Relaxed structures: TaVMoRu

One point defect at a time was put into TaVMoRu: V vacancy; V-on-Ru antisite. The perfect cell has 32 atoms. Its lattice was held, and the atoms relaxed.

TaVMoRu (P4mm), relaxed in PBEsol:
{"group": "P4mm", "cell": {"a": 3.091, "c": 6.188}, "sites": [["Mo", "1b", 0.5, 0.5, 0.7344], ["Ru", "1b", 0.5, 0.5, 0.2546], ["Ta", "1a", 0, 0, 0.0001], ["V", "1a", 0, 0, 0.5048]]}

A neutral V vacancy in TaVMoRu (P4mm), 32-atom cell, relaxed in r2SCAN:
{"group": "I4mm", "cell": {"a": 8.795, "c": 12.453}, "sites": [["Mo", "8d", 0, 0.2493, 0.6325], ["Mo", "8d", 0, 0.2498, 0.135], ["Ru", "8d", 0, 0.2478, 0.8728], ["Ru", "8d", 0, 0.2538, 0.3734], ["Ta", "2a", 0, 0, 0.0006], ["Ta", "2a", 0, 0, 0.4932], ["Ta", "4b", 0, 0.5, 0.4963], ["Ta", "8c", 0.2496, 0.2496, 0], ["V", "2a", 0, 0, 0.7475], ["V", "4b", 0, 0.5, 0.2459], ["V", "8c", 0.2481, 0.2481, 0.249]]}

A neutral V vacancy in TaVMoRu (P4mm), 32-atom cell, relaxed in PBEsol:
{"group": "I4mm", "cell": {"a": 8.741, "c": 12.376}, "sites": [["Mo", "8d", 0, 0.2493, 0.6326], ["Mo", "8d", 0, 0.2497, 0.1352], ["Ru", "8d", 0, 0.2478, 0.8725], ["Ru", "8d", 0, 0.253, 0.3728], ["Ta", "2a", 0, 0, 0.0011], ["Ta", "2a", 0, 0, 0.4938], ["Ta", "4b", 0, 0.5, 0.4967], ["Ta", "8c", 0.2496, 0.2496, 0.0003], ["V", "2a", 0, 0, 0.7475], ["V", "4b", 0, 0.5, 0.2458], ["V", "8c", 0.2482, 0.2482, 0.2489]]}

A neutral V-on-Ru antisite in TaVMoRu (P4mm), 32-atom cell, relaxed in r2SCAN:
{"group": "I4mm", "cell": {"a": 8.795, "c": 12.453}, "sites": [["Mo", "2a", 0, 0, 0.1315], ["Mo", "2a", 0, 0, 0.632], ["Mo", "4b", 0, 0.5, 0.1324], ["Mo", "8c", 0.25, 0.25, 0.6326], ["Ru", "2a", 0, 0, 0.8721], ["Ru", "4b", 0, 0.5, 0.3721], ["Ru", "8c", 0.2494, 0.2494, 0.8727], ["Ta", "8d", 0, 0.2496, 0.9996], ["Ta", "8d", 0, 0.25, 0.4996], ["V", "2a", 0, 0, 0.3686], ["V", "8d", 0, 0.2485, 0.2496], ["V", "8d", 0, 0.2493, 0.7487]]}

A neutral V-on-Ru antisite in TaVMoRu (P4mm), 32-atom cell, relaxed in PBEsol:
{"group": "I4mm", "cell": {"a": 8.741, "c": 12.376}, "sites": [["Mo", "2a", 0, 0, 0.1315], ["Mo", "2a", 0, 0, 0.6322], ["Mo", "4b", 0, 0.5, 0.1325], ["Mo", "8c", 0.25, 0.25, 0.1327], ["Ru", "2a", 0, 0, 0.8719], ["Ru", "4b", 0, 0.5, 0.3718], ["Ru", "8c", 0.2494, 0.2494, 0.8724], ["Ta", "8d", 0, 0.2496, 0.9997], ["Ta", "8d", 0, 0.2499, 0.4998], ["V", "2a", 0, 0, 0.3691], ["V", "8d", 0, 0.2482, 0.2495], ["V", "8d", 0, 0.2492, 0.7485]]}
